Cu3Ru3NbIr (P3m1)

Cu3Ru3NbIr was built from Ru3Ir (P63/mmc) by making a 2 + 2 superlattice of Ru and Cu (0001) planes, then replacing 50% of the Ir by Nb in an ordered pattern.

The geometry is from r2SCAN (VASP, 500 eV cutoff) under symmetry constraints. Values from PBEsol (Quantum ESPRESSO) and the machine-learned potential PET-OMat-S follow a separate relaxation.

Computing times, on virtual CPUs of a shared Intel Xeon server
Method | k-points | One run
r2SCAN (VASP) | 7×7×4 | not given
r2SCAN (GPAW) | 7×7×4 | 25 min on 8 CPUs
PBEsol (Quantum ESPRESSO) | 7×7×4 | not given
OFR2 (VASP) | 7×7×4 | not given
PET-OMat-S | n/a | under 1 s on 1 CPU
One run is the wall time to compute the 16-atom cell from scratch, at fixed geometry with those k-points, plus any analysis of its bands, orbitals and charges, which differs between methods.

The density of states is a broadened average over interpolated bands, and can be 20% or more from the value at the Fermi level itself.

{"space_group": "P3m1 (No. 156)", "abc_angstrom": [5.418, 5.418, 8.566], "angles": [90, 90, 120], "sites": [["Cu", "3d", 0.3317, 0.1659, 0.3805], ["Ru", "3d", 0.3364, 0.1682, 0.876], ["Ru", "3d", 0.1588, 0.3176, 0.1283], ["Cu", "3d", 0.1625, 0.325, 0.6207], ["Nb", "1b", 0.3333, 0.6667, 0.357], ["Nb", "1b", 0.3333, 0.6667, 0.8806], ["Ir", "1c", 0.6667, 0.3333, 0.1232], ["Ir", "1c", 0.6667, 0.3333, 0.6228]]}

Property | r2SCAN | PBEsol | PET-OMat-S
Formation energy (eV/atom) | 0.013 | 0.025 | 0.038
Volume per atom (Å³) | 13.61 | 13.33 | 13.90
Bulk modulus (GPa) | n/a | n/a | 204
Density of states within 0.4 eV of E_F (states/eV per atom) | 0.73 | 0.76 | n/a

It has no band gap in r2SCAN.

At 0 K, PET-OMat-S finds no imaginary vibration in a supercell of 64 atoms. Its r2SCAN energy of mixing from Cu3Ru3Ir2 and Cu3Ru3Nb2 in the P-3m1 structure is +19 meV/atom.